Relaxed structures: Ga2O3

In Ga2O3, every O atom was replaced by S or Se. Each began in the structure of Ga2O3, and the atoms and the lattice relaxed within its symmetry.

Ga2S3 (C2/m), unstable to distortion according to a learned potential, relaxed in r2SCAN (VASP):
{"group": "C2/m", "cell": {"a": 15.677, "b": 3.635, "c": 7.002, "beta": 102.55}, "sites": [["Ga", "4i", 0.0869, 0, 0.8017], ["Ga", "4i", 0.1599, 0.5, 0.3157], ["S", "4i", 0.0008, 0.5, 0.7477], ["S", "4i", 0.1719, 0, 0.565], ["S", "4i", 0.1774, 0, 0.1041]]}

Ga2S3 (C2/m), unstable to distortion according to a learned potential, relaxed in PBEsol (VASP):
{"group": "C2/m", "cell": {"a": 15.498, "b": 3.628, "c": 6.972, "beta": 102.67}, "sites": [["Ga", "4i", 0.0873, 0, 0.8032], ["Ga", "4i", 0.1616, 0.5, 0.3138], ["S", "4i", 0, 0.5, 0.747], ["S", "4i", 0.1715, 0, 0.5629], ["S", "4i", 0.1815, 0, 0.1037]]}

Ga2Se3 (C2/m), unstable to distortion according to a learned potential, relaxed in r2SCAN (VASP):
{"group": "C2/m", "cell": {"a": 16.594, "b": 3.833, "c": 7.403, "beta": 102.6}, "sites": [["Ga", "4i", 0.0863, 0, 0.8045], ["Ga", "4i", 0.1623, 0.5, 0.3147], ["Se", "4i", 0.0001, 0.5, 0.2545], ["Se", "4i", 0.1713, 0, 0.5641], ["Se", "4i", 0.1813, 0, 0.1031]]}

Ga2Se3 (C2/m), unstable to distortion according to a learned potential, relaxed in PBEsol (VASP):
{"group": "C2/m", "cell": {"a": 16.333, "b": 3.832, "c": 7.383, "beta": 102.94}, "sites": [["Ga", "4i", 0.0872, 0, 0.8096], ["Ga", "4i", 0.1654, 0.5, 0.3128], ["Se", "4i", 0.0013, 0.5, 0.259], ["Se", "4i", 0.1695, 0, 0.5605], ["Se", "4i", 0.1878, 0, 0.1039]]}
